Relaxed structures: Si4Ge3Sn

One point defect at a time was put into Si4Ge3Sn: Si vacancy (site 3 of 4); Si-on-Ge antisite (site 2 of 3); Sn interstitial. The perfect cell has 32 atoms. Its lattice was held, and the atoms relaxed.

Si4Ge3Sn (R3m), relaxed in PBE (VASP):
{"group": "R3m", "cell": {"a": 4.042, "c": 39.635}, "sites": [["Ge", "3a", 0, 0, 0.1291], ["Ge", "3a", 0, 0, 0.6242], ["Ge", "3a", 0, 0, 0.8766], ["Si", "3a", 0, 0, 0.3105], ["Si", "3a", 0, 0, 0.3698], ["Si", "3a", 0, 0, 0.5629], ["Si", "3a", 0, 0, 0.8153], ["Sn", "3a", 0, 0, 0.0616]]}

A neutral Si vacancy (site 3 of 4) in Si4Ge3Sn (R3m), 32-atom cell, relaxed in PBE (VASP):
31
Lattice="8.0841 0 0 4.042 7.001 0 -4.042 -2.3337 13.2116" pbc="T T T"
Si 4.042 4.669 0.704
Si 2.022 1.167 0.872
Si 6.063 1.167 0.872
Si 8.084 4.667 0.871
Ge 4.042 2.358 1.61
Ge 6.044 5.823 1.611
Ge 10.125 5.823 1.611
Ge 8.084 2.333 1.668
Si 4.042 2.349 4.081
Si 8.084 2.333 4.099
Si 6.05 5.826 4.081
Si 10.119 5.826 4.081
Ge 0 0 4.879
Ge 4.042 -0.001 4.872
Ge 2.02 3.499 4.88
Ge 6.065 3.499 4.88
Si 0 -0.002 7.327
Si 2.021 3.499 7.328
Si 6.063 3.499 7.328
Si 4.042 -0.003 7.381
Ge 2.002 1.176 8.138
Ge 6.082 1.176 8.138
Ge 8.084 4.642 8.141
Ge 4.042 4.665 8.119
Sn 4.042 4.665 10.818
Sn 1.761 1.313 10.889
Sn 6.324 1.313 10.889
Sn 8.084 4.36 10.894
Si -2.062 -1.146 11.732
Si 2.063 -1.146 11.732
Si 4.042 2.283 11.731

A neutral Si-on-Ge antisite (site 2 of 3) in Si4Ge3Sn (R3m), 32-atom cell, relaxed in PBE (VASP):
{"group": "R3m", "cell": {"a": 8.084, "c": 39.635}, "sites": [["Ge", "3a", 0, 0, 0.6242], ["Ge", "3a", 0, 0, 0.8765], ["Ge", "9b", 0.0007, 0.5003, 0.8764], ["Ge", "9b", 0.1667, 0.3334, 0.9575], ["Ge", "9b", 0.1668, 0.3335, 0.4624], ["Si", "3a", 0, 0, 0.1293], ["Si", "3a", 0, 0, 0.3105], ["Si", "3a", 0, 0, 0.3698], ["Si", "3a", 0, 0, 0.5627], ["Si", "3a", 0, 0, 0.8152], ["Si", "9b", 0, 0.5, 0.5629], ["Si", "9b", 0.0044, 0.5022, 0.815], ["Si", "9b", 0.1669, 0.3339, 0.644], ["Si", "9b", 0.1673, 0.3347, 0.7034], ["Sn", "3a", 0, 0, 0.0627], ["Sn", "9b", 0.1668, 0.3335, 0.3948]]}

A neutral Sn interstitial in Si4Ge3Sn (R3m), 32-atom cell, relaxed in PBE (VASP):
33
Lattice="8.0841 0 0 4.042 7.001 0 -4.042 -2.3337 13.2116" pbc="T T T"
Si 6.035 1.208 0.816
Si 8.083 4.608 0.788
Si 2.008 1.163 0.979
Si 4.118 4.685 1.086
Ge 8.045 2.332 1.645
Ge 4.035 2.334 1.683
Ge 10.05 5.892 1.677
Ge 6.149 5.952 1.974
Si 3.988 2.368 4.09
Si 8.044 2.358 4.068
Si 10.026 5.906 4.094
Si 6.032 5.854 4.318
Ge 1.967 3.564 4.816
Ge -0.074 0.034 4.851
Ge 3.998 0.078 4.915
Ge 6.021 3.493 4.893
Si -0.116 0.095 7.235
Si 1.966 3.588 7.232
Si 4.004 0.103 7.29
Si 5.981 3.572 7.298
Ge 1.927 1.248 7.915
Ge 3.964 4.761 8.028
Ge 8.024 4.756 7.953
Ge 5.985 1.273 8.051
Sn 4.114 -1.711 10.543
Sn -1.756 0.31 10.489
Sn 1.349 1.249 10.508
Sn 4.136 4.407 10.692
Si 4.502 1.977 11.629
Si 1.899 -1.006 11.663
Sn 7.097 2.872 11.814
Si 1.994 4.647 12.146
Si 1.919 2.375 12.758
